Relaxed structures: Cu2ZnGeSe4

In Cu2ZnGeSe4, every Se atom was replaced by S or Te. Each began in the structure of Cu2ZnGeSe4, and the atoms and the lattice relaxed within its symmetry.

Cu2ZnGeSe4 (I-42m), relaxed in PBEsol (VASP):
{"group": "I-42m", "cell": {"a": 5.562, "c": 11.099}, "sites": [["Cu", "4d", 0, 0.5, 0.25], ["Ge", "2b", 0, 0, 0.5], ["Se", "8i", 0.2465, 0.2465, 0.3693], ["Zn", "2a", 0, 0, 0]]}

Cu2ZnGeSe4 (I-42m), relaxed in LDA (GPAW):
{"group": "I-42m", "cell": {"a": 5.498, "c": 10.981}, "sites": [["Cu", "4d", 0, 0.5, 0.25], ["Ge", "2b", 0, 0, 0.5], ["Se", "8i", 0.2479, 0.2479, 0.3692], ["Zn", "2a", 0, 0, 0]]}

Cu2ZnGeSe4 (I-42m), relaxed in optB88-vdW (CP2K):
{"group": "I-42m", "cell": {"a": 5.69, "c": 11.39}, "sites": [["Cu", "4d", 0, 0.5, 0.25], ["Ge", "2b", 0, 0, 0.5], ["Se", "8i", 0.247, 0.247, 0.3698], ["Zn", "2a", 0, 0, 0]]}

Cu2ZnGeS4 (I-42m), relaxed in optB88-vdW (CP2K):
{"group": "I-42m", "cell": {"a": 5.363, "c": 10.793}, "sites": [["Cu", "4d", 0, 0.5, 0.25], ["Ge", "2b", 0, 0, 0.5], ["S", "8i", 0.2436, 0.2436, 0.3721], ["Zn", "2a", 0, 0, 0]]}

Cu2ZnGeTe4 (I-42m), relaxed in PBEsol (VASP):
{"group": "I-42m", "cell": {"a": 5.994, "c": 11.864}, "sites": [["Cu", "4d", 0, 0.5, 0.25], ["Ge", "2b", 0, 0, 0.5], ["Te", "8i", 0.2498, 0.2498, 0.3662], ["Zn", "2a", 0, 0, 0]]}

Cu2ZnGeS4 (I-42m), held on the lattice of Cu2ZnGeSe4, relaxed in PBEsol (VASP):
{"group": "I-42m", "cell": {"a": 5.562, "c": 11.099}, "sites": [["Cu", "4d", 0, 0.5, 0.25], ["Ge", "2b", 0, 0, 0.5], ["S", "8i", 0.2407, 0.2407, 0.3726], ["Zn", "2a", 0, 0, 0]]}

Cu2ZnGeS4 (I-42m), held on the lattice of Cu2ZnGeSe4, relaxed in LDA (GPAW):
{"group": "I-42m", "cell": {"a": 5.498, "c": 10.981}, "sites": [["Cu", "4d", 0, 0.5, 0.25], ["Ge", "2b", 0, 0, 0.5], ["S", "8i", 0.2426, 0.2426, 0.3719], ["Zn", "2a", 0, 0, 0]]}

Cu2ZnGeS4 (I-42m), held on the lattice of Cu2ZnGeSe4, relaxed in optB88-vdW (CP2K):
{"group": "I-42m", "cell": {"a": 5.69, "c": 11.39}, "sites": [["Cu", "4d", 0, 0.5, 0.25], ["Ge", "2b", 0, 0, 0.5], ["S", "8i", 0.2422, 0.2422, 0.3727], ["Zn", "2a", 0, 0, 0]]}
